Relaxed structures: AuHO2

A uniaxial stress strained a sheet of AuHO2 along a shortest lattice vector. Positive strain is tensile. The atoms and the rest of the lattice relaxed, so that the only stress is the imposed one.

A sheet of AuHO2, -1.5% uniaxial strain along a shortest lattice vector, relaxed in PBE (doubtful):
4
Lattice="0 -4.6128 0 3.0346 0 0 0 0 14.239" pbc="T T F"
O 1.517 -2.514 6.551
Au 0 -1.331 7.094
H 1.517 -3.807 7.19
O 1.517 -0.128 7.7

A sheet of AuHO2, -0.75% uniaxial strain along a shortest lattice vector, relaxed in PBE (doubtful):
4
Lattice="0 -4.6 0 3.0577 0 0 0 0 14.239" pbc="T T F"
O 1.529 -2.503 6.556
Au 0 -1.327 7.095
H 1.529 -3.795 7.189
O 1.529 -0.133 7.695

A sheet of AuHO2, +0.75% uniaxial strain along a shortest lattice vector, relaxed in PBE (doubtful):
4
Lattice="0 -4.5755 0 3.1039 0 0 0 0 14.239" pbc="T T F"
O 1.552 -2.483 6.566
Au 0 -1.32 7.097
H 1.552 -3.772 7.186
O 1.552 -0.141 7.685

A sheet of AuHO2, +1.5% uniaxial strain along a shortest lattice vector, relaxed in PBE (doubtful):
4
Lattice="0 -4.5639 0 3.127 0 0 0 0 14.239" pbc="T T F"
O 1.564 -2.474 6.571
Au 0 -1.316 7.098
H 1.564 -3.761 7.185
O 1.564 -0.146 7.68

A sheet of AuHO2, +1.5% uniaxial strain along a shortest lattice vector, other dimensions held, relaxed in PBE (doubtful):
4
Lattice="0 -4.5866 0 3.127 0 0 0 0 14.239" pbc="T T F"
O 1.564 -2.483 6.58
Au 0 -1.321 7.098
H 1.564 -3.784 7.184
O 1.564 -0.146 7.673
